Relaxed structures: TaWCo6

Biaxial strain was applied to TaWCo6 in the (10-10) plane. Positive strain is tensile. The atoms and the rest of the lattice relaxed, so that the only stress is the imposed one.

TaWCo6 (P-6m2), spin-polarized, relaxed in PBE (VASP):
{"group": "P-6m2", "cell": {"a": 5.134, "c": 4.124}, "sites": [["Co", "3j", 0.5049, 0.0098, 0], ["Co", "3k", 0.35, 0.175, 0.5], ["Ta", "1a", 0, 0, 0], ["W", "1d", "1/3", "2/3", 0.5]]}

TaWCo6 (P-6m2), -2% biaxial strain in the (10-10) plane, relaxed in PBE (VASP):
{"group": "Amm2", "cell": {"a": 4.042, "b": 5.031, "c": 9.023}, "sites": [["Co", "2a", 0, 0, 0.8392], ["Co", "2b", 0.5, 0, 0.1569], ["Co", "4d", 0, 0.2432, 0.0795], ["Co", "4e", 0.5, 0.2387, 0.9224], ["Ta", "2a", 0, 0, 0.3309], ["W", "2b", 0.5, 0, 0.6692]]}

TaWCo6 (P-6m2), -1% biaxial strain in the (10-10) plane, spin-polarized, relaxed in PBE (VASP):
{"group": "Amm2", "cell": {"a": 4.083, "b": 5.082, "c": 8.959}, "sites": [["Co", "2a", 0, 0, 0.8386], ["Co", "2b", 0.5, 0, 0.1577], ["Co", "4d", 0, 0.243, 0.0802], ["Co", "4e", 0.5, 0.2381, 0.9216], ["Ta", "2a", 0, 0, 0.3321], ["W", "2b", 0.5, 0, 0.668]]}

TaWCo6 (P-6m2), +1% biaxial strain in the (10-10) plane, spin-polarized, relaxed in PBE (VASP):
{"group": "Amm2", "cell": {"a": 4.166, "b": 5.185, "c": 8.827}, "sites": [["Co", "2a", 0, 0, 0.8381], ["Co", "2b", 0.5, 0, 0.1588], ["Co", "4d", 0, 0.2424, 0.0815], ["Co", "4e", 0.5, 0.237, 0.9201], ["Ta", "2a", 0, 0, 0.3345], ["W", "2b", 0.5, 0, 0.6655]]}

TaWCo6 (P-6m2), +2% biaxial strain in the (10-10) plane, spin-polarized, relaxed in PBE (VASP):
{"group": "Amm2", "cell": {"a": 4.207, "b": 5.236, "c": 8.767}, "sites": [["Co", "2a", 0, 0, 0.162], ["Co", "2b", 0.5, 0, 0.8409], ["Co", "4d", 0, 0.2421, 0.9179], ["Co", "4e", 0.5, 0.2364, 0.0806], ["Ta", "2a", 0, 0, 0.6645], ["W", "2b", 0.5, 0, 0.3356]]}

TaWCo6 (P-6m2), +2% biaxial strain in the (10-10) plane, other dimensions held, spin-polarized, relaxed in PBE (VASP):
{"group": "Amm2", "cell": {"a": 4.207, "b": 5.236, "c": 8.892}, "sites": [["Co", "2a", 0, 0, 0.1622], ["Co", "2b", 0.5, 0, 0.8411], ["Co", "4d", 0, 0.2427, 0.9183], ["Co", "4e", 0.5, 0.2371, 0.0801], ["Ta", "2a", 0, 0, 0.6653], ["W", "2b", 0.5, 0, 0.3347]]}
